Orthorhombic TiAu3 from first principles

This crystal was built from TiNi3 (P63/mmc) by relaxing it anew from a structure of space group Pmmn, then replacing Ni by Au.

How was it computed?
Structure relaxed by r2SCAN in the program VASP. Relaxed separately: the machine-learned potential PET-OMat-S.

Computing times, on virtual CPUs of a shared Intel Xeon server
Method | k-points | One run
r2SCAN (VASP) | 9×7×8 | 3.6 min on 6 CPUs
r2SCAN+rVV10 (VASP) | 9×7×8 | 9.8 min on 4 CPUs
PET-OMat-S | n/a | under 1 s on 1 CPU
One run is the wall time to compute the 8-atom cell from scratch, at fixed geometry with those k-points, plus any analysis of its bands, orbitals and charges, which differs between methods.

Optical values are for the mean permittivity over polarisations, from direct transitions, broadened by 0.1 eV or more, and lack excitons, local fields and phonons. They have a k-mesh of their own (14×10×12), which can leave them a few per cent off. Free electrons have Gaussian fillings of 0.2 eV here, and an assumed damping of 0.1 eV. In tests on known metals, the reflectance of orange or red light was typically 5 points off, but up to 30 in coloured ones such as copper and gold. In tests on known crystals, the index and extinction at 193 nm were typically 0.1 off, and at times 0.6. The density of states is a broadened average over interpolated bands, and can be 20% or more from the value at the Fermi level itself.

Where are the atoms?
Orthorhombic, Pmmn (No. 59, origin choice 1), with a = 4.733 Å, b = 5.906 Å, c = 4.846 Å
Ti 2a (0, 0, 0.840)
Au 2b (1/2, 0, 0.153), 4e (0, 0.249, 0.335)

What is known of its stability?
At 0 K, PET-OMat-S finds no imaginary vibration in a supercell of 64 atoms.

What does the calculation predict?
Formation energy (eV/atom): r2SCAN gives −0.359, PET-OMat-S gives −0.356
Volume per atom (Å³): r2SCAN gives 16.93, PET-OMat-S gives 17.22
Reflectance at 589 nm (%): r2SCAN gives 46.1
Refractive index at 589 nm: r2SCAN gives 3.15
Extinction coefficient at 193 nm: r2SCAN gives 2.04
Bulk modulus (GPa): PET-OMat-S gives 145
Density of states at E_F (states/eV per atom): r2SCAN gives 0.64

It has no band gap in r2SCAN, and the states at the Fermi level are mainly Ti d and Au d.